Relaxed structures: ZnTeO4

In ZnTeO4, every Te atom was replaced by S or W. Each began in the structure of ZnTeO4, and the atoms and the lattice relaxed within its symmetry.

ZnWO4 (F-43m), relaxed in PBEsol (VASP):
{"group": "F-43m", "cell": {"a": 8.534}, "sites": [["O", "16e", 0.1205, 0.1205, 0.8795], ["W", "4a", 0, 0, 0], ["Zn", "4d", 0.25, 0.25, 0.75]]}

ZnWO4 (F-43m), held on the lattice of ZnTeO4, relaxed in PBEsol (VASP):
{"group": "F-43m", "cell": {"a": 8.576}, "sites": [["O", "16e", 0.1201, 0.1201, 0.8799], ["W", "4a", 0, 0, 0], ["Zn", "4d", 0.25, 0.25, 0.75]]}
